Relaxed structures: Pb3SnS4

In Pb3SnS4, one Pb atom in 12 (site 2 of 2) was replaced by Al or In. All runs used one cell of 32 atoms, in which the atoms and the lattice relaxed.

Al substituting for Pb (site 2 of 2) in Pb3SnS4 (Cmmm), 1 in 12, relaxed in PBEsol (VASP):
32
Lattice="-8.2998 -0.0131 0 4.1407 -5.8612 8.2257 -4.1407 5.8612 8.2257" pbc="T T T"
S -5.874 -0.005 1.663
S -2.426 -0.006 1.665
Pb -4.149 0.035 3.985
S -8.294 2.81 4.136
S -4.149 2.918 4.099
Sn -8.299 0.035 4.263
S -6.333 -0.015 6.106
S -1.968 -0.001 6.103
Pb -2.072 -2.968 6.152
Pb 2.062 -2.967 6.152
Pb -10.358 2.981 6.19
Pb -6.233 2.984 6.191
Sn -4.153 -5.813 8.218
Al -0.008 -5.5 8.218
S -0.005 -3.163 8.218
S -4.158 -3.034 8.218
Pb -4.148 0.021 8.218
Sn -8.298 0.069 8.218
S -8.298 2.716 8.218
S -4.144 2.859 8.218
Pb -10.358 2.981 10.247
Pb -6.233 2.984 10.245
Pb -2.072 -2.968 10.285
Pb 2.062 -2.967 10.285
S -6.333 -0.015 10.331
S -1.968 -0.001 10.333
Sn -8.299 0.035 12.174
S -8.294 2.81 12.301
S -4.149 2.918 12.338
Pb -4.149 0.035 12.451
S -5.874 -0.005 14.774
S -2.426 -0.006 14.772

Al substituting for Pb (site 2 of 2) in Pb3SnS4 (Cmmm), 1 in 12, relaxed in LDA (CP2K):
32
Lattice="-8.2124 -0.0675 0 4.0585 -5.7555 8.0785 -4.0585 5.7555 8.0785" pbc="T T T"
S -5.816 -0.042 1.659
S -2.385 -0.048 1.66
Pb -4.105 0.013 3.933
S -4.099 2.85 4.032
Sn -8.211 -0.019 4.146
S -8.182 2.729 4.055
Pb -2.073 -2.918 6.048
Pb 2.023 -2.906 6.038
S -6.258 -0.082 5.988
S -1.948 -0.006 5.998
Pb -10.231 2.884 6.074
Pb -6.15 2.891 6.079
Sn -4.157 -5.773 8.071
Al -0.04 -5.459 8.071
S -0.022 -3.132 8.071
S -4.149 -3.005 8.071
Sn -8.21 0.017 8.071
Pb -4.098 -0.002 8.071
S -8.201 2.646 8.071
S -4.075 2.794 8.071
Pb -2.073 -2.918 10.094
Pb 2.023 -2.906 10.105
S -1.948 -0.006 10.145
Pb -10.231 2.884 10.069
Pb -6.15 2.891 10.064
S -6.258 -0.082 10.154
Sn -8.211 -0.019 11.997
S -8.182 2.729 12.088
S -4.099 2.85 12.11
Pb -4.105 0.013 12.21
S -5.816 -0.042 14.484
S -2.385 -0.048 14.483

In substituting for Pb (site 2 of 2) in Pb3SnS4 (Cmmm), 1 in 12, relaxed in PBEsol (VASP):
{"group": "Immm", "cell": {"a": 8.261, "b": 11.698, "c": 16.562}, "sites": [["In", "2b", 0, 0.5, 0.5], ["Pb", "2d", 0, 0.5, 0], ["Pb", "4j", 0, 0.5, 0.2505], ["Pb", "16o", 0.2489, 0.25, 0.3752], ["S", "4g", 0, 0.2474, 0], ["S", "4h", 0, 0.2503, 0.5], ["S", "8l", 0, 0.2461, 0.2498], ["S", "8m", 0.2422, 0, 0.3748], ["S", "8m", 0.2483, 0, 0.1238], ["Sn", "2a", 0, 0, 0], ["Sn", "2c", 0, 0, 0.5], ["Sn", "4i", 0, 0, 0.2464]]}

In substituting for Pb (site 2 of 2) in Pb3SnS4 (Cmmm), 1 in 12, relaxed in r2SCAN (VASP):
{"group": "Immm", "cell": {"a": 8.341, "b": 11.802, "c": 16.713}, "sites": [["In", "2b", 0, 0.5, 0.5], ["Pb", "2d", 0, 0.5, 0], ["Pb", "4j", 0, 0.5, 0.2505], ["Pb", "16o", 0.2489, 0.25, 0.3752], ["S", "4g", 0, 0.2474, 0], ["S", "4h", 0, 0.2504, 0.5], ["S", "8l", 0, 0.2464, 0.2499], ["S", "8m", 0.2425, 0, 0.3749], ["S", "8m", 0.2483, 0, 0.124], ["Sn", "2a", 0, 0, 0], ["Sn", "2c", 0, 0, 0.5], ["Sn", "4i", 0, 0, 0.2464]]}

In substituting for Pb (site 2 of 2) in Pb3SnS4 (Cmmm), 1 in 12, relaxed in LDA (CP2K):
{"group": "Immm", "cell": {"a": 8.149, "b": 11.54, "c": 16.319}, "sites": [["In", "2b", 0, 0.5, 0.5], ["Pb", "2d", 0, 0.5, 0], ["Pb", "4j", 0, 0.5, 0.2502], ["Pb", "16o", 0.2489, 0.2497, 0.3752], ["S", "4g", 0, 0.2477, 0], ["S", "4h", 0, 0.2497, 0.5], ["S", "8l", 0, 0.247, 0.2498], ["S", "8m", 0.2437, 0, 0.375], ["S", "8m", 0.2482, 0, 0.1244], ["Sn", "2a", 0, 0, 0], ["Sn", "2c", 0, 0, 0.5], ["Sn", "4i", 0, 0, 0.2462]]}
